Relaxed structures from a DFT study of Na on Si's site in Si (Fd-3m)

They can include metastable forms and reference structures, such as a clean host or a free molecule. Learned potentials proposed many of the starting structures, and made any amorphous part.

A periodic cell (NaSi53, charge -1), relaxed in DD-RSH-CAM:
54
Lattice="8.1665 -8.1665 0 8.1665 0 8.1665 0 -8.1665 8.1665" pbc="T T T"
Na 9.131 -7.788 1.675
Si 7.216 -5.858 2.061
Si 4.555 -3.186 2.173
Si 2.777 -1.409 2.559
Si 6.096 -7.473 3.343
Si 8.868 -10.322 3.427
Si 3.355 -4.773 3.444
Si 7.518 -8.821 4.659
Si 10.185 -6.153 4.659
Si 7.496 -3.387 4.749
Si 4.754 -6.138 4.751
Si 1.984 -3.492 4.876
Si 4.85 -0.615 4.885
Si 6.136 -10.184 6.027
Si 11.582 -10.223 6.114
Si 8.851 -7.487 6.08
Si 3.319 -7.404 6.122
Si 6.101 -4.739 6.098
Si 8.836 -13.02 6.238
Si 10.138 -3.419 7.344
Si 7.461 -11.53 7.447
Si 4.785 -8.776 7.351
Si 10.212 -8.846 7.448
Si 7.48 -6.117 7.424
Si 12.894 -6.085 7.448
Si 4.754 -3.398 7.503
Si 1.851 -6.335 7.623
Si 7.687 -0.493 7.618
Si 3.368 -10.174 8.576
Si 11.497 -13.006 8.7
Si 14.365 -10.141 8.7
Si 5.973 -12.773 8.801
Si 8.835 -10.191 8.825
Si 6.122 -7.48 8.809
Si 11.558 -7.468 8.822
Si 8.845 -4.758 8.805
Si 10.23 -11.589 10.113
Si 12.957 -8.86 10.112
Si 4.741 -6.103 10.126
Si 7.474 -3.373 10.124
Si 7.48 -8.829 10.187
Si 10.196 -6.114 10.184
Si 8.84 -12.902 11.505
Si 14.301 -12.931 11.509
Si 11.555 -10.185 11.488
Si 11.691 -15.672 11.593
Si 6.133 -10.147 11.616
Si 8.834 -7.468 11.568
Si 12.923 -11.553 12.836
Si 10.215 -8.839 12.899
Si 7.472 -6.1 12.929
Si 11.547 -12.935 14.185
Si 8.777 -10.119 14.278
Si 14.383 -15.624 14.404

A periodic cell (NaSi53, charge -2, net moment 1 μB), relaxed in DD-RSH-CAM:
54
Lattice="8.1665 -8.1665 0 8.1665 0 8.1665 0 -8.1665 8.1665" pbc="T T T"
Na 8.314 -6.979 1.426
Si 4.783 -3.447 2.01
Si 2.078 -0.732 1.995
Si 6.702 -5.352 2.797
Si 8.88 -10.241 3.358
Si 6.083 -7.536 3.443
Si 3.422 -4.79 3.409
Si 7.524 -8.883 4.713
Si 10.237 -6.182 4.718
Si 2.027 -3.45 4.747
Si 4.796 -0.69 4.742
Si 4.728 -6.18 4.805
Si 7.525 -3.39 4.811
Si 8.923 -13.022 6.145
Si 11.594 -10.251 6.09
Si 6.15 -10.236 6.089
Si 8.86 -7.515 6.109
Si 6.119 -4.78 6.122
Si 3.35 -7.476 6.18
Si 7.531 -11.61 7.422
Si 4.769 -8.873 7.44
Si 12.954 -6.189 7.416
Si 10.22 -3.426 7.442
Si 10.23 -8.888 7.456
Si 7.488 -6.146 7.466
Si 4.77 -3.431 7.498
Si 1.907 -6.31 7.593
Si 7.647 -0.563 7.59
Si 11.522 -13.011 8.727
Si 14.351 -10.183 8.727
Si 6.116 -12.947 8.75
Si 3.406 -10.23 8.81
Si 8.85 -10.242 8.835
Si 6.128 -7.523 8.831
Si 11.584 -7.506 8.832
Si 8.864 -4.786 8.828
Si 12.976 -8.884 10.15
Si 4.747 -6.134 10.148
Si 7.482 -3.399 10.148
Si 10.232 -11.628 10.154
Si 7.486 -8.879 10.202
Si 10.219 -6.144 10.199
Si 11.59 -15.702 11.523
Si 14.313 -12.965 11.521
Si 11.574 -10.225 11.528
Si 8.887 -12.908 11.617
Si 6.132 -10.261 11.574
Si 8.859 -7.518 11.573
Si 12.947 -11.597 12.878
Si 10.228 -8.881 12.932
Si 7.494 -6.145 12.926
Si 14.363 -15.743 14.303
Si 11.585 -12.969 14.254
Si 8.827 -10.173 14.35

A periodic cell (NaSi53, charge -3), relaxed in DD-RSH-CAM:
54
Lattice="8.1665 -8.1665 0 8.1665 0 8.1665 0 -8.1665 8.1665" pbc="T T T"
Na 8.233 -6.932 1.356
Si 1.953 -0.587 1.91
Si 4.744 -3.41 1.986
Si 6.712 -5.358 2.826
Si 8.956 -10.215 3.344
Si 3.435 -4.795 3.407
Si 6.107 -7.547 3.456
Si 7.552 -8.905 4.711
Si 10.265 -6.205 4.718
Si 2.029 -3.462 4.741
Si 4.808 -0.696 4.734
Si 4.739 -6.186 4.806
Si 7.53 -3.414 4.799
Si 8.939 -13.025 6.14
Si 11.607 -10.265 6.092
Si 6.157 -10.237 6.095
Si 8.869 -7.521 6.111
Si 6.124 -4.787 6.138
Si 3.352 -7.488 6.178
Si 7.53 -11.625 7.427
Si 12.968 -6.187 7.419
Si 4.758 -8.89 7.453
Si 10.239 -8.897 7.457
Si 7.498 -6.153 7.476
Si 4.776 -3.436 7.523
Si 10.233 -3.41 7.452
Si 1.882 -6.345 7.586
Si 7.673 -0.539 7.564
Si 11.517 -13.044 8.725
Si 14.384 -10.17 8.72
Si 6.102 -12.933 8.786
Si 8.855 -10.253 8.834
Si 6.125 -7.53 8.831
Si 11.596 -7.511 8.83
Si 8.873 -4.78 8.829
Si 3.354 -10.178 8.863
Si 12.996 -8.884 10.15
Si 10.236 -11.646 10.153
Si 7.488 -8.89 10.199
Si 4.735 -6.161 10.167
Si 10.228 -6.147 10.195
Si 7.514 -3.377 10.162
Si 11.576 -15.769 11.517
Si 14.319 -12.961 11.505
Si 11.587 -10.236 11.518
Si 8.904 -12.94 11.621
Si 6.136 -10.278 11.571
Si 8.86 -7.52 11.566
Si 12.956 -11.602 12.881
Si 10.233 -8.891 12.917
Si 7.493 -6.145 12.92
Si 14.359 -15.759 14.291
Si 11.589 -12.969 14.261
Si 8.826 -10.184 14.337

A periodic cell (NaSi53, charge -1), relaxed in DD-RSH-CAM:
54
Lattice="8.1665 -8.1665 0 8.1665 0 8.1665 0 -8.1665 8.1665" pbc="T T T"
Na 8.857 -7.49 1.645
Si 4.76 -3.405 1.957
Si 7.039 -5.675 2.416
Si 2.505 -1.138 2.43
Si 8.814 -10.287 3.416
Si 6.045 -7.516 3.413
Si 3.406 -4.758 3.364
Si 7.494 -8.837 4.718
Si 10.202 -6.129 4.719
Si 4.707 -6.139 4.771
Si 2.028 -3.46 4.776
Si 7.497 -3.344 4.773
Si 4.82 -0.668 4.77
Si 6.124 -10.21 6.072
Si 11.579 -10.218 6.085
Si 8.848 -7.484 6.098
Si 3.324 -7.438 6.15
Si 6.112 -4.754 6.085
Si 8.892 -13.013 6.153
Si 7.522 -11.566 7.407
Si 10.217 -8.853 7.441
Si 4.768 -8.81 7.405
Si 12.928 -6.157 7.404
Si 7.478 -6.115 7.44
Si 10.174 -3.402 7.406
Si 4.762 -3.403 7.469
Si 1.874 -6.297 7.585
Si 7.65 -0.51 7.584
Si 11.51 -12.989 8.701
Si 6.093 -12.901 8.718
Si 3.433 -10.235 8.718
Si 14.348 -10.151 8.702
Si 8.842 -10.203 8.812
Si 6.13 -7.491 8.812
Si 11.565 -7.478 8.811
Si 8.853 -4.766 8.811
Si 10.236 -11.58 10.116
Si 12.948 -8.867 10.116
Si 4.752 -6.097 10.116
Si 7.465 -3.383 10.117
Si 7.487 -8.845 10.178
Si 10.205 -6.127 10.177
Si 14.3 -12.933 11.51
Si 6.115 -10.217 11.527
Si 11.567 -10.199 11.51
Si 11.651 -15.615 11.578
Si 8.883 -12.847 11.578
Si 8.846 -7.487 11.553
Si 12.932 -11.567 12.858
Si 10.217 -8.849 12.902
Si 7.482 -6.117 12.902
Si 11.571 -12.925 14.237
Si 14.37 -15.692 14.314
Si 8.807 -10.124 14.317

A periodic cell (NaSi53, charge +1), relaxed in DD-RSH-CAM:
54
Lattice="8.1665 -8.1665 0 8.1665 0 8.1665 0 -8.1665 8.1665" pbc="T T T"
Si 4.765 -3.4 2.069
Si 7.191 -5.832 2.29
Si 2.334 -0.976 2.29
Si 8.816 -10.254 3.422
Si 6.077 -7.514 3.421
Si 3.389 -4.779 3.407
Si 7.496 -8.835 4.75
Si 10.198 -6.135 4.748
Si 4.75 -6.123 4.779
Si 2.044 -3.417 4.778
Si 7.485 -3.386 4.779
Si 4.78 -0.679 4.779
Si 8.821 -12.929 6.107
Si 6.127 -10.205 6.099
Si 11.572 -10.211 6.128
Si 3.404 -7.511 6.107
Si 8.848 -7.486 6.121
Si 6.122 -4.76 6.13
Si 2.184 -5.984 7.327
Si 7.354 -0.812 7.34
Si 7.501 -11.539 7.462
Si 4.793 -8.831 7.462
Si 10.21 -8.845 7.468
Si 7.488 -6.124 7.467
Si 12.905 -6.137 7.462
Si 4.763 -3.402 7.483
Si 10.196 -3.429 7.461
Si 6.099 -12.901 8.766
Si 11.583 -12.917 8.838
Si 3.432 -10.234 8.765
Si 8.852 -10.196 8.84
Si 14.277 -10.222 8.838
Si 6.138 -7.482 8.841
Si 11.559 -7.487 8.841
Si 8.843 -4.773 8.84
Na 8.853 -15.647 9.084
Si 10.214 -11.557 10.177
Si 12.921 -8.851 10.177
Si 7.492 -8.842 10.193
Si 4.775 -6.12 10.177
Si 10.205 -6.125 10.191
Si 7.481 -3.412 10.178
Si 11.614 -15.625 11.585
Si 8.876 -12.886 11.585
Si 14.29 -12.929 11.556
Si 6.141 -10.19 11.573
Si 11.571 -10.209 11.557
Si 8.848 -7.484 11.556
Si 12.931 -11.568 12.906
Si 10.208 -8.845 12.9
Si 7.487 -6.125 12.9
Si 14.293 -15.628 14.276
Si 11.567 -12.933 14.264
Si 8.873 -10.206 14.275

A periodic cell (NaSi53, net moment 1 μB), relaxed in DD-RSH-CAM:
54
Lattice="8.1665 -8.1665 0 8.1665 0 8.1665 0 -8.1665 8.1665" pbc="T T T"
Si 7.485 -6.118 1.997
Si 4.781 -3.42 2.018
Si 2.663 -1.291 2.664
Si 8.775 -10.234 3.446
Si 6.117 -7.437 3.368
Si 3.382 -4.742 3.402
Si 7.455 -8.794 4.743
Si 4.744 -6.111 4.744
Si 10.158 -6.085 4.745
Si 7.471 -3.377 4.741
Si 2.009 -3.413 4.787
Si 4.769 -0.646 4.781
Si 8.797 -12.926 6.131
Si 6.108 -10.183 6.104
Si 11.554 -10.193 6.123
Si 3.371 -7.457 6.11
Si 8.833 -7.467 6.121
Si 6.097 -4.735 6.107
Si 2.06 -6.041 7.409
Si 10.166 -3.389 7.449
Si 7.411 -0.687 7.41
Si 7.459 -11.54 7.472
Si 4.757 -8.803 7.453
Si 10.196 -8.829 7.473
Si 7.464 -6.097 7.456
Si 12.905 -6.096 7.469
Si 4.747 -3.382 7.483
Si 6.14 -12.947 8.825
Si 11.544 -12.909 8.819
Si 3.44 -10.244 8.777
Si 8.832 -10.191 8.836
Si 14.275 -10.178 8.816
Si 6.121 -7.468 8.835
Si 11.555 -7.466 8.836
Si 8.833 -4.754 8.835
Na 9.331 -16.141 9.225
Si 10.188 -11.557 10.189
Si 7.47 -8.836 10.194
Si 12.928 -8.819 10.186
Si 4.752 -6.098 10.165
Si 10.199 -6.106 10.194
Si 7.465 -3.383 10.165
Si 8.804 -12.915 11.534
Si 11.551 -10.181 11.541
Si 11.596 -15.572 11.61
Si 14.272 -12.905 11.552
Si 6.099 -10.184 11.565
Si 8.832 -7.469 11.553
Si 12.907 -11.54 12.902
Si 10.193 -8.827 12.908
Si 7.467 -6.106 12.897
Si 14.285 -15.605 14.295
Si 11.547 -12.907 14.269
Si 8.819 -10.172 14.273

A periodic cell (NaSi53, net moment 1 μB), relaxed in HSE06:
54
Lattice="8.1665 -8.1665 0 8.1665 0 8.1665 0 -8.1665 8.1665" pbc="T T T"
Na 8.701 -7.316 1.653
Si 4.863 -3.497 2.093
Si 2.388 -1.037 2.248
Si 6.891 -5.531 2.483
Si 8.838 -10.269 3.398
Si 6.026 -7.485 3.426
Si 3.4 -4.803 3.411
Si 7.508 -8.817 4.699
Si 10.184 -6.147 4.694
Si 4.698 -6.153 4.84
Si 2.052 -3.441 4.777
Si 7.515 -3.331 4.843
Si 4.808 -0.687 4.773
Si 6.138 -10.2 6.045
Si 8.868 -13 6.116
Si 11.585 -10.217 6.106
Si 8.849 -7.484 6.097
Si 6.114 -4.752 6.122
Si 3.328 -7.499 6.18
Si 7.536 -11.536 7.39
Si 4.793 -8.853 7.437
Si 10.216 -8.847 7.442
Si 12.907 -6.167 7.39
Si 10.221 -3.433 7.436
Si 1.854 -6.297 7.541
Si 7.489 -6.124 7.452
Si 4.762 -3.401 7.497
Si 7.652 -0.497 7.541
Si 6.126 -12.922 8.647
Si 11.493 -13.004 8.728
Si 14.364 -10.135 8.732
Si 3.499 -10.303 8.767
Si 8.848 -10.196 8.814
Si 6.137 -7.498 8.817
Si 11.566 -7.481 8.813
Si 8.861 -4.773 8.818
Si 10.217 -11.582 10.125
Si 12.95 -8.85 10.126
Si 4.751 -6.118 10.122
Si 7.482 -3.388 10.125
Si 7.498 -8.843 10.181
Si 10.21 -6.132 10.18
Si 14.287 -12.924 11.493
Si 11.578 -10.211 11.499
Si 11.629 -15.648 11.553
Si 8.849 -12.828 11.591
Si 6.169 -10.202 11.576
Si 8.861 -7.495 11.554
Si 12.934 -11.569 12.856
Si 10.236 -8.865 12.892
Si 7.479 -6.11 12.863
Si 11.565 -12.944 14.208
Si 14.366 -15.664 14.279
Si 8.874 -10.129 14.348

A periodic cell (NaSi53, net moment 1 μB), relaxed in DD-RSH-CAM:
54
Lattice="8.1665 -8.1665 0 8.1665 0 8.1665 0 -8.1665 8.1665" pbc="T T T"
Na 8.699 -7.316 1.666
Si 4.865 -3.499 2.096
Si 2.389 -1.038 2.244
Si 6.888 -5.529 2.485
Si 8.837 -10.269 3.397
Si 6.024 -7.485 3.426
Si 3.398 -4.803 3.412
Si 7.509 -8.816 4.697
Si 10.182 -6.147 4.692
Si 4.695 -6.152 4.842
Si 2.05 -3.442 4.778
Si 7.514 -3.328 4.846
Si 4.809 -0.686 4.774
Si 6.139 -10.2 6.042
Si 8.868 -13.002 6.118
Si 11.584 -10.217 6.106
Si 8.849 -7.484 6.096
Si 6.114 -4.752 6.122
Si 3.325 -7.501 6.183
Si 7.538 -11.534 7.389
Si 4.796 -8.853 7.437
Si 10.216 -8.847 7.441
Si 12.905 -6.168 7.389
Si 10.221 -3.435 7.436
Si 1.844 -6.308 7.549
Si 7.489 -6.124 7.452
Si 4.762 -3.401 7.498
Si 7.664 -0.487 7.549
Si 6.128 -12.924 8.644
Si 11.489 -13.008 8.723
Si 14.368 -10.131 8.726
Si 3.504 -10.307 8.764
Si 8.848 -10.195 8.815
Si 6.137 -7.498 8.818
Si 11.565 -7.481 8.814
Si 8.861 -4.773 8.818
Si 10.218 -11.582 10.123
Si 12.951 -8.851 10.124
Si 4.75 -6.117 10.12
Si 7.481 -3.386 10.122
Si 7.499 -8.842 10.181
Si 10.21 -6.133 10.18
Si 14.286 -12.923 11.491
Si 11.579 -10.212 11.498
Si 11.629 -15.647 11.552
Si 8.849 -12.826 11.591
Si 6.169 -10.2 11.577
Si 8.86 -7.495 11.555
Si 12.934 -11.57 12.856
Si 10.236 -8.866 12.89
Si 7.478 -6.109 12.863
Si 11.565 -12.946 14.205
Si 14.368 -15.665 14.281
Si 8.876 -10.126 14.352
